Orthorhombic MgPb2S3 from first principles

The starting structure is that of PbS (Fm-3m), with 1/3 of the Pb replaced by Mg in one ordered arrangement.

VASP relaxed the cell in HSE06, with PBE PAW potentials (Mg, S, Pb_d), a 450 eV cutoff, Gaussian smearing of 0.02 eV, 25% exact exchange screened at 0.2 1/Å, and energies, forces and stresses corrected to twice the k-points along each axis by r2SCAN's change. A copy was also relaxed with r2SCAN (VASP) and the machine-learned potential PET-OMAD-S.

Computing times, on virtual CPUs of a shared Intel Xeon server
Method | k-points | One run
HSE06 (VASP) | 4×4×4 | 5.7 min on 8 CPUs
r2SCAN (VASP) | 6×6×6 | 2.4 min on 1 CPU
r2SCAN+rVV10 (VASP) | 6×6×6 | 2.4 min on 1 CPU
SCAN+rVV10 (VASP) | 6×6×6 | 2.6 min on 1 CPU
B1WC (VASP) | 4×4×4 | 3.1 min on 8 CPUs
PET-OMAD-S | n/a | under 1 s on 1 CPU
One run is the wall time to compute the 6-atom cell from scratch, at fixed geometry with those k-points, plus any analysis of its bands, orbitals and charges, which differs between methods. Semilocal runs correct the energies, forces and stresses of HSE06 (VASP) for a coarse k-mesh, and a single run's time leaves them out.

Spin-orbit coupling is left out of the properties listed below, though the crystal holds Pb. The formation energy's elemental references include the S8 molecule. The HSE06 k-mesh is coarse, which can put its gap about 0.05 eV off.

Property | HSE06 | r2SCAN | PET-OMAD-S
Band gap (eV) | 1.17 | 0.95 | n/a
Formation energy (eV/atom) | −0.822 | −0.944 | −0.814
Volume per atom (Å³) | 23.63 | 23.73 | 23.03
Bulk modulus (GPa) | n/a | n/a | 58
Harmonic-mean electron mass (m_e) | n/a | 0.269 | n/a
Shear modulus (GPa) | n/a | n/a | 32

In HSE06 the gap is indirect; the conduction edge is mainly Pb p and S s. LDA in the program VASP disagrees on the band gap, giving 0.54 eV. PBEsol in the program Quantum ESPRESSO disagrees on the band gap, giving 0.57 eV.

At 0 K, PBEsol in the program Quantum ESPRESSO finds it unstable, with imaginary vibration at the zone centre (down to 69i cm⁻¹).

The crystal is orthorhombic (Immm). Its primitive cell in extended XYZ format, in Å:
6
Lattice="-3.9652 0 0 0 5.8154 0 1.9826 -2.9077 -6.1485" pbc="T T T"
Mg 0 0 0
S -1.983 0 -1.737
S 0 2.908 0
S 0 2.908 -4.412
Pb 0 0 -4.099
Pb -1.983 2.908 -2.05